Relaxed structures: Sr2YTaF12

In Sr2YTaF12, every Sr atom was replaced by Ca, Ba or Pb. Each began in the structure of Sr2YTaF12, and the atoms and the lattice relaxed within its symmetry.

Ca2YTaF12 (C222), held on the lattice of Sr2YTaF12, relaxed in PBEsol (ABINIT):
{"group": "C222", "cell": {"a": 7.572, "b": 10.955, "c": 5.374}, "sites": [["Ca", "4k", 0.25, 0.25, 0.5045], ["F", "8l", 0.0582, 0.3564, 0.2722], ["F", "8l", 0.074, 0.1143, 0.2596], ["F", "8l", 0.2254, 0.0827, 0.8503], ["Ta", "2a", 0, 0, 0], ["Y", "2b", 0, 0.5, 0]]}
